Relaxed structures: Sc4SbS3

One point defect at a time was put into Sc4SbS3: Sb-on-Sc antisite (next to 3 S and 3 Sb); Sc vacancy (next to 6 S); Sc-on-Sb antisite. The perfect cell has 48 atoms. Its lattice was held, and the atoms relaxed.

Sc4SbS3 (P63/mmc), relaxed in r2SCAN+D3(BJ)-ATM:
{"group": "P6_3/mmc", "cell": {"a": 3.748, "c": 25.119}, "sites": [["S", "2a", 0, 0, 0], ["S", "4f", "1/3", "2/3", 0.6172], ["Sb", "2c", "1/3", "2/3", 0.25], ["Sc", "4e", 0, 0, 0.1741], ["Sc", "4f", "1/3", "2/3", 0.0593]]}

A neutral Sb-on-Sc antisite (next to 3 S and 3 Sb) in Sc4SbS3 (P63/mmc), 48-atom cell, relaxed in r2SCAN:
{"group": "P31m", "cell": {"a": 6.522, "c": 25.222}, "sites": [["S", "1a", 0, 0, 0.5022], ["S", "1a", 0, 0, 0.9948], ["S", "2b", "1/3", "2/3", 0.5026], ["S", "2b", "1/3", "2/3", 0.9954], ["S", "3c", 0, 0.3332, 0.6181], ["S", "3c", 0, 0.3351, 0.8798], ["S", "3c", 0, 0.6546, 0.1097], ["S", "3c", 0, 0.673, 0.3872], ["Sb", "1a", 0, 0, 0.206], ["Sb", "3c", 0, 0.3855, 0.2531], ["Sb", "3c", 0, 0.6671, 0.749], ["Sc", "1a", 0, 0, 0.3282], ["Sc", "1a", 0, 0, 0.6738], ["Sc", "1a", 0, 0, 0.8231], ["Sc", "2b", "1/3", "2/3", 0.1675], ["Sc", "2b", "1/3", "2/3", 0.3348], ["Sc", "2b", "1/3", "2/3", 0.6742], ["Sc", "2b", "1/3", "2/3", 0.8235], ["Sc", "3c", 0, 0.3207, 0.0528], ["Sc", "3c", 0, 0.3375, 0.4429], ["Sc", "3c", 0, 0.6653, 0.5616], ["Sc", "3c", 0, 0.6748, 0.9378]]}

A neutral Sb-on-Sc antisite (next to 3 S and 3 Sb) in Sc4SbS3 (P63/mmc), 48-atom cell, relaxed in PBEsol:
{"group": "P31m", "cell": {"a": 6.416, "c": 25.078}, "sites": [["S", "1a", 0, 0, 0.5021], ["S", "1a", 0, 0, 0.9945], ["S", "2b", "1/3", "2/3", 0.5028], ["S", "2b", "1/3", "2/3", 0.9954], ["S", "3c", 0, 0.3333, 0.6179], ["S", "3c", 0, 0.3344, 0.8801], ["S", "3c", 0, 0.661, 0.1096], ["S", "3c", 0, 0.6743, 0.3875], ["Sb", "1a", 0, 0, 0.2041], ["Sb", "3c", 0, 0.3917, 0.2531], ["Sb", "3c", 0, 0.6669, 0.7492], ["Sc", "1a", 0, 0, 0.3281], ["Sc", "1a", 0, 0, 0.6726], ["Sc", "1a", 0, 0, 0.825], ["Sc", "2b", "1/3", "2/3", 0.1656], ["Sc", "2b", "1/3", "2/3", 0.3364], ["Sc", "2b", "1/3", "2/3", 0.6729], ["Sc", "2b", "1/3", "2/3", 0.8252], ["Sc", "3c", 0, 0.3256, 0.0525], ["Sc", "3c", 0, 0.3377, 0.4431], ["Sc", "3c", 0, 0.666, 0.5617], ["Sc", "3c", 0, 0.6698, 0.9375]]}

A neutral Sb-on-Sc antisite (next to 3 S and 3 Sb) in Sc4SbS3 (P63/mmc), 48-atom cell, relaxed in r2SCAN+D3(BJ)-ATM:
{"group": "P31m", "cell": {"a": 6.491, "c": 25.119}, "sites": [["S", "1a", 0, 0, 0.5021], ["S", "1a", 0, 0, 0.9948], ["S", "2b", "1/3", "2/3", 0.5025], ["S", "2b", "1/3", "2/3", 0.9955], ["S", "3c", 0, 0.3332, 0.6181], ["S", "3c", 0, 0.335, 0.8799], ["S", "3c", 0, 0.6558, 0.1098], ["S", "3c", 0, 0.6732, 0.3871], ["Sb", "1a", 0, 0, 0.2054], ["Sb", "3c", 0, 0.3856, 0.2531], ["Sb", "3c", 0, 0.6671, 0.7491], ["Sc", "1a", 0, 0, 0.328], ["Sc", "1a", 0, 0, 0.6737], ["Sc", "1a", 0, 0, 0.8234], ["Sc", "2b", "1/3", "2/3", 0.1675], ["Sc", "2b", "1/3", "2/3", 0.3349], ["Sc", "2b", "1/3", "2/3", 0.674], ["Sc", "2b", "1/3", "2/3", 0.8237], ["Sc", "3c", 0, 0.3215, 0.0528], ["Sc", "3c", 0, 0.3374, 0.4429], ["Sc", "3c", 0, 0.6655, 0.5615], ["Sc", "3c", 0, 0.6739, 0.9378]]}

A neutral Sc vacancy (next to 6 S) in Sc4SbS3 (P63/mmc), 48-atom cell, relaxed in r2SCAN:
{"group": "P31m", "cell": {"a": 6.522, "c": 25.222}, "sites": [["S", "1a", 0, 0, 0.6175], ["S", "1a", 0, 0, 0.8823], ["S", "2b", "1/3", "2/3", 0.6174], ["S", "2b", "1/3", "2/3", 0.8835], ["S", "3c", 0, 0.3332, 0.3825], ["S", "3c", 0, 0.339, 0.1173], ["S", "3c", 0, 0.6621, 0.9998], ["S", "3c", 0, 0.6666, 0.5], ["Sb", "1a", 0, 0, 0.2502], ["Sb", "2b", "1/3", "2/3", 0.2495], ["Sb", "3c", 0, 0.3344, 0.7502], ["Sc", "1a", 0, 0, 0.4403], ["Sc", "2b", "1/3", "2/3", 0.0572], ["Sc", "2b", "1/3", "2/3", 0.44], ["Sc", "3c", 0, 0.3235, 0.9426], ["Sc", "3c", 0, 0.3334, 0.56], ["Sc", "3c", 0, 0.6661, 0.3256], ["Sc", "3c", 0, 0.6668, 0.6743], ["Sc", "3c", 0, 0.6695, 0.8256], ["Sc", "3c", 0, 0.6708, 0.1738]]}

A neutral Sc vacancy (next to 6 S) in Sc4SbS3 (P63/mmc), 48-atom cell, relaxed in PBEsol:
{"group": "P31m", "cell": {"a": 6.416, "c": 25.078}, "sites": [["S", "1a", 0, 0, 0.6172], ["S", "1a", 0, 0, 0.8829], ["S", "2b", "1/3", "2/3", 0.6172], ["S", "2b", "1/3", "2/3", 0.8839], ["S", "3c", 0, 0.3333, 0.3828], ["S", "3c", 0, 0.3352, 0.1161], ["S", "3c", 0, 0.6662, 0.0003], ["S", "3c", 0, 0.6666, 0.5], ["Sb", "1a", 0, 0, 0.2499], ["Sb", "2b", "1/3", "2/3", 0.2495], ["Sb", "3c", 0, 0.3343, 0.7504], ["Sc", "1a", 0, 0, 0.4402], ["Sc", "2b", "1/3", "2/3", 0.0572], ["Sc", "2b", "1/3", "2/3", 0.4399], ["Sc", "3c", 0, 0.3269, 0.9425], ["Sc", "3c", 0, 0.3332, 0.5601], ["Sc", "3c", 0, 0.6665, 0.327], ["Sc", "3c", 0, 0.6669, 0.673], ["Sc", "3c", 0, 0.6686, 0.8273], ["Sc", "3c", 0, 0.6698, 0.1722]]}

A neutral Sc vacancy (next to 6 S) in Sc4SbS3 (P63/mmc), 48-atom cell, relaxed in r2SCAN+D3(BJ)-ATM:
{"group": "P31m", "cell": {"a": 6.491, "c": 25.119}, "sites": [["S", "1a", 0, 0, 0.6174], ["S", "1a", 0, 0, 0.8824], ["S", "2b", "1/3", "2/3", 0.6173], ["S", "2b", "1/3", "2/3", 0.8836], ["S", "3c", 0, 0.3332, 0.3825], ["S", "3c", 0, 0.3377, 0.117], ["S", "3c", 0, 0.6635, 0.0001], ["S", "3c", 0, 0.6666, 0.5], ["Sb", "1a", 0, 0, 0.2501], ["Sb", "2b", "1/3", "2/3", 0.2495], ["Sb", "3c", 0, 0.3344, 0.7503], ["Sc", "1a", 0, 0, 0.4403], ["Sc", "2b", "1/3", "2/3", 0.0572], ["Sc", "2b", "1/3", "2/3", 0.4401], ["Sc", "3c", 0, 0.3242, 0.9427], ["Sc", "3c", 0, 0.3334, 0.5599], ["Sc", "3c", 0, 0.6662, 0.3257], ["Sc", "3c", 0, 0.6668, 0.6741], ["Sc", "3c", 0, 0.6693, 0.8258], ["Sc", "3c", 0, 0.6706, 0.1736]]}

A neutral Sc-on-Sb antisite in Sc4SbS3 (P63/mmc), 48-atom cell, relaxed in r2SCAN:
{"group": "P-62m", "cell": {"a": 6.522, "c": 25.222}, "sites": [["S", "2e", 0, 0, 0.3693], ["S", "4h", "1/3", "2/3", 0.3696], ["S", "6i", 0, 0.3323, 0.1387], ["S", "6i", 0, 0.6663, 0.2539], ["Sb", "2c", "1/3", "2/3", 0], ["Sb", "3g", 0, 0.3326, 0.5], ["Sc", "1a", 0, 0, 0], ["Sc", "2e", 0, 0, 0.1963], ["Sc", "4h", "1/3", "2/3", 0.1945], ["Sc", "6i", 0, 0.3355, 0.3129], ["Sc", "6i", 0, 0.6593, 0.084], ["Sc", "6i", 0, 0.6653, 0.4254]]}

A neutral Sc-on-Sb antisite in Sc4SbS3 (P63/mmc), 48-atom cell, relaxed in PBEsol:
{"group": "P-62m", "cell": {"a": 6.416, "c": 25.078}, "sites": [["S", "2e", 0, 0, 0.3689], ["S", "4h", "1/3", "2/3", 0.3691], ["S", "6i", 0, 0.3307, 0.1383], ["S", "6i", 0, 0.666, 0.2535], ["Sb", "2c", "1/3", "2/3", 0], ["Sb", "3g", 0, 0.3326, 0.5], ["Sc", "1a", 0, 0, 0], ["Sc", "2e", 0, 0, 0.1959], ["Sc", "4h", "1/3", "2/3", 0.1941], ["Sc", "6i", 0, 0.3349, 0.3126], ["Sc", "6i", 0, 0.657, 0.0842], ["Sc", "6i", 0, 0.6655, 0.4239]]}

A neutral Sc-on-Sb antisite in Sc4SbS3 (P63/mmc), 48-atom cell, relaxed in r2SCAN+D3(BJ)-ATM:
{"group": "P-62m", "cell": {"a": 6.491, "c": 25.119}, "sites": [["S", "2e", 0, 0, 0.3693], ["S", "4h", "1/3", "2/3", 0.3695], ["S", "6i", 0, 0.3322, 0.1386], ["S", "6i", 0, 0.6663, 0.2539], ["Sb", "2c", "1/3", "2/3", 0], ["Sb", "3g", 0, 0.3326, 0.5], ["Sc", "1a", 0, 0, 0], ["Sc", "2e", 0, 0, 0.1963], ["Sc", "4h", "1/3", "2/3", 0.1945], ["Sc", "6i", 0, 0.3353, 0.3128], ["Sc", "6i", 0, 0.6593, 0.0839], ["Sc", "6i", 0, 0.6653, 0.4252]]}
